Relaxed structures: C2H6S2

Shear strain was applied to C2H6S2 between [100] and [010]. The strain is the decrease of the right angle between them, in hundredths of a radian. Indices refer to the conventional cell of the ordered crystal (P212121). Only the atoms relaxed in the strained cells.

C2H6S2 (P212121), relaxed in HSE06+D3(BJ):
{"group": "P2_12_12_1", "cell": {"a": 5.397, "b": 7.176, "c": 11.669}, "sites": [["C", "4a", 0.2086, 0.4559, 0.8514], ["C", "4a", 0.2316, 0.4452, 0.9805], ["H", "4a", 0.0766, 0.5272, 0.5047], ["H", "4a", 0.1568, 0.0191, 0.4305], ["H", "4a", 0.1826, 0.6553, 0.3123], ["H", "4a", 0.1842, 0.3082, 0.0137], ["H", "4a", 0.1952, 0.0837, 0.6616], ["H", "4a", 0.2183, 0.4129, 0.3189], ["S", "4a", 0.0535, 0.6171, 0.058], ["S", "4a", 0.1002, 0.9254, 0.7049]]}

C2H6S2 (P212121), +1.5% shear strain between [100] and [010], relaxed in r2SCAN+D3(BJ):
{"group": "P2_1", "cell": {"a": 5.403, "b": 11.66, "c": 7.101, "beta": 90.86}, "sites": [["C", "2a", 0.0191, 0.0201, 0.0557], ["C", "2a", 0.037, 0.1498, 0.0444], ["C", "2a", 0.4641, 0.3503, 0.5472], ["C", "2a", 0.4839, 0.4799, 0.5587], ["H", "2a", 0.0405, 0.6818, 0.0882], ["H", "2a", 0.0603, 0.3371, 0.4136], ["H", "2a", 0.0696, 0.6882, 0.8424], ["H", "2a", 0.0728, 0.9875, 0.1939], ["H", "2a", 0.0974, 0.5716, 0.4811], ["H", "2a", 0.1723, 0.4941, 0.9707], ["H", "2a", 0.3247, 0.0052, 0.4659], ["H", "2a", 0.4043, 0.9277, 0.9836], ["H", "2a", 0.427, 0.8115, 0.3389], ["H", "2a", 0.4336, 0.5128, 0.6963], ["H", "2a", 0.4384, 0.1626, 0.9155], ["H", "2a", 0.4627, 0.818, 0.5848], ["S", "2a", 0.1549, 0.2926, 0.5743], ["S", "2a", 0.197, 0.9437, 0.8802], ["S", "2a", 0.3043, 0.5569, 0.3815], ["S", "2a", 0.3464, 0.2084, 0.074]]}

C2H6S2 (P212121), +3% shear strain between [100] and [010], relaxed in r2SCAN+D3(BJ):
{"group": "P2_1", "cell": {"a": 5.404, "b": 11.66, "c": 7.102, "beta": 91.72}, "sites": [["C", "2a", 0.0212, 0.02, 0.0545], ["C", "2a", 0.0382, 0.1497, 0.0434], ["C", "2a", 0.4652, 0.3502, 0.5486], ["C", "2a", 0.4863, 0.4798, 0.56], ["H", "2a", 0.0411, 0.6817, 0.0895], ["H", "2a", 0.0595, 0.3373, 0.4132], ["H", "2a", 0.0673, 0.688, 0.844], ["H", "2a", 0.0764, 0.9875, 0.1931], ["H", "2a", 0.0987, 0.5712, 0.4796], ["H", "2a", 0.1705, 0.494, 0.9733], ["H", "2a", 0.3224, 0.0048, 0.4637], ["H", "2a", 0.4058, 0.9276, 0.9854], ["H", "2a", 0.4244, 0.8114, 0.3369], ["H", "2a", 0.438, 0.1628, 0.9166], ["H", "2a", 0.438, 0.5128, 0.6974], ["H", "2a", 0.4633, 0.8178, 0.5831], ["S", "2a", 0.1557, 0.2933, 0.5748], ["S", "2a", 0.1983, 0.9441, 0.8801], ["S", "2a", 0.3052, 0.5571, 0.3817], ["S", "2a", 0.3475, 0.2088, 0.0743]]}

C2H6S2 (P212121), +3% shear strain between [100] and [010], relaxed in rVV10:
{"group": "P2_1", "cell": {"a": 5.344, "b": 11.718, "c": 7.076, "beta": 91.72}, "sites": [["C", "2a", 0.0166, 0.0198, 0.0556], ["C", "2a", 0.0355, 0.1495, 0.0435], ["C", "2a", 0.4669, 0.3507, 0.5484], ["C", "2a", 0.4893, 0.4801, 0.561], ["H", "2a", 0.0441, 0.6813, 0.0913], ["H", "2a", 0.0524, 0.3374, 0.4121], ["H", "2a", 0.0714, 0.9869, 0.1957], ["H", "2a", 0.072, 0.6885, 0.8433], ["H", "2a", 0.0971, 0.5758, 0.4821], ["H", "2a", 0.1785, 0.4937, 0.9728], ["H", "2a", 0.3158, 0.0048, 0.4632], ["H", "2a", 0.4068, 0.9235, 0.9879], ["H", "2a", 0.4207, 0.811, 0.3368], ["H", "2a", 0.4398, 0.513, 0.7], ["H", "2a", 0.444, 0.1627, 0.9153], ["H", "2a", 0.4614, 0.8184, 0.5851], ["S", "2a", 0.1511, 0.2929, 0.5754], ["S", "2a", 0.1972, 0.9423, 0.8794], ["S", "2a", 0.3051, 0.5586, 0.3807], ["S", "2a", 0.3517, 0.2088, 0.0751]]}

C2H6S2 (P212121), +3% shear strain between [100] and [010], relaxed in HSE06+D3(BJ):
{"group": "P2_1", "cell": {"a": 5.424, "b": 11.65, "c": 7.184, "beta": 91.72}, "sites": [["C", "2a", 0.0247, 0.0188, 0.0518], ["C", "2a", 0.0437, 0.1483, 0.0412], ["C", "2a", 0.4589, 0.3517, 0.5462], ["C", "2a", 0.4825, 0.481, 0.5568], ["H", "2a", 0.0356, 0.6807, 0.0897], ["H", "2a", 0.0556, 0.3391, 0.4121], ["H", "2a", 0.0611, 0.6869, 0.8477], ["H", "2a", 0.0788, 0.9861, 0.1888], ["H", "2a", 0.097, 0.5712, 0.475], ["H", "2a", 0.1666, 0.4934, 0.9753], ["H", "2a", 0.3264, 0.0052, 0.4662], ["H", "2a", 0.4071, 0.9274, 0.9811], ["H", "2a", 0.4317, 0.8126, 0.3407], ["H", "2a", 0.4353, 0.5144, 0.6927], ["H", "2a", 0.4414, 0.1607, 0.9156], ["H", "2a", 0.4697, 0.8188, 0.5836], ["S", "2a", 0.1515, 0.2961, 0.5722], ["S", "2a", 0.1982, 0.9429, 0.8796], ["S", "2a", 0.3051, 0.5586, 0.3812], ["S", "2a", 0.3512, 0.2061, 0.0716]]}

C2H6S2 (P212121), +4.5% shear strain between [100] and [010], relaxed in r2SCAN+D3(BJ):
{"group": "P2_1", "cell": {"a": 5.405, "b": 11.66, "c": 7.103, "beta": 92.58}, "sites": [["C", "2a", 0.0225, 0.0202, 0.0533], ["C", "2a", 0.0392, 0.1499, 0.0421], ["C", "2a", 0.466, 0.3502, 0.5496], ["C", "2a", 0.4883, 0.4797, 0.5608], ["H", "2a", 0.0417, 0.6817, 0.0912], ["H", "2a", 0.0584, 0.3374, 0.4126], ["H", "2a", 0.0653, 0.6881, 0.8457], ["H", "2a", 0.0782, 0.9878, 0.1924], ["H", "2a", 0.0998, 0.5711, 0.4792], ["H", "2a", 0.1691, 0.4939, 0.9761], ["H", "2a", 0.3206, 0.0042, 0.463], ["H", "2a", 0.4069, 0.9275, 0.9883], ["H", "2a", 0.4223, 0.8112, 0.3356], ["H", "2a", 0.4383, 0.1626, 0.9183], ["H", "2a", 0.4422, 0.5129, 0.698], ["H", "2a", 0.4649, 0.8175, 0.5819], ["S", "2a", 0.1565, 0.2936, 0.5749], ["S", "2a", 0.1995, 0.9443, 0.8806], ["S", "2a", 0.3054, 0.5573, 0.3823], ["S", "2a", 0.3489, 0.2091, 0.075]]}

C2H6S2 (P212121), +4.5% shear strain between [100] and [010], relaxed in rVV10:
{"group": "P2_1", "cell": {"a": 5.345, "b": 11.718, "c": 7.077, "beta": 92.58}, "sites": [["C", "2a", 0.0183, 0.02, 0.0547], ["C", "2a", 0.037, 0.1498, 0.0422], ["C", "2a", 0.4672, 0.3502, 0.549], ["C", "2a", 0.4911, 0.4796, 0.5617], ["H", "2a", 0.0438, 0.6815, 0.0932], ["H", "2a", 0.0503, 0.3376, 0.4116], ["H", "2a", 0.0696, 0.689, 0.8455], ["H", "2a", 0.0731, 0.9876, 0.1957], ["H", "2a", 0.0983, 0.576, 0.482], ["H", "2a", 0.1768, 0.4939, 0.9761], ["H", "2a", 0.3142, 0.0041, 0.462], ["H", "2a", 0.4088, 0.9237, 0.9923], ["H", "2a", 0.4188, 0.8103, 0.3359], ["H", "2a", 0.4444, 0.5127, 0.7006], ["H", "2a", 0.4449, 0.1625, 0.9172], ["H", "2a", 0.4635, 0.8179, 0.5845], ["S", "2a", 0.1513, 0.2931, 0.5753], ["S", "2a", 0.1995, 0.9424, 0.881], ["S", "2a", 0.305, 0.5588, 0.3814], ["S", "2a", 0.3534, 0.2094, 0.0757]]}

C2H6S2 (P212121), +4.5% shear strain between [100] and [010], relaxed in HSE06+D3(BJ):
{"group": "P2_1", "cell": {"a": 5.424, "b": 11.65, "c": 7.185, "beta": 92.58}, "sites": [["C", "2a", 0.0262, 0.0189, 0.0506], ["C", "2a", 0.0443, 0.1484, 0.0402], ["C", "2a", 0.4599, 0.3517, 0.5471], ["C", "2a", 0.4845, 0.481, 0.5576], ["H", "2a", 0.0364, 0.6806, 0.0913], ["H", "2a", 0.0544, 0.3389, 0.4117], ["H", "2a", 0.0594, 0.687, 0.8492], ["H", "2a", 0.0811, 0.9863, 0.188], ["H", "2a", 0.0974, 0.5707, 0.4742], ["H", "2a", 0.1651, 0.4932, 0.978], ["H", "2a", 0.3247, 0.0047, 0.4656], ["H", "2a", 0.4086, 0.9275, 0.9838], ["H", "2a", 0.4293, 0.8125, 0.3394], ["H", "2a", 0.4398, 0.5146, 0.6933], ["H", "2a", 0.441, 0.1608, 0.917], ["H", "2a", 0.4711, 0.8184, 0.5823], ["S", "2a", 0.1523, 0.2963, 0.5726], ["S", "2a", 0.1996, 0.9432, 0.8802], ["S", "2a", 0.3052, 0.5589, 0.3816], ["S", "2a", 0.3517, 0.2067, 0.072]]}
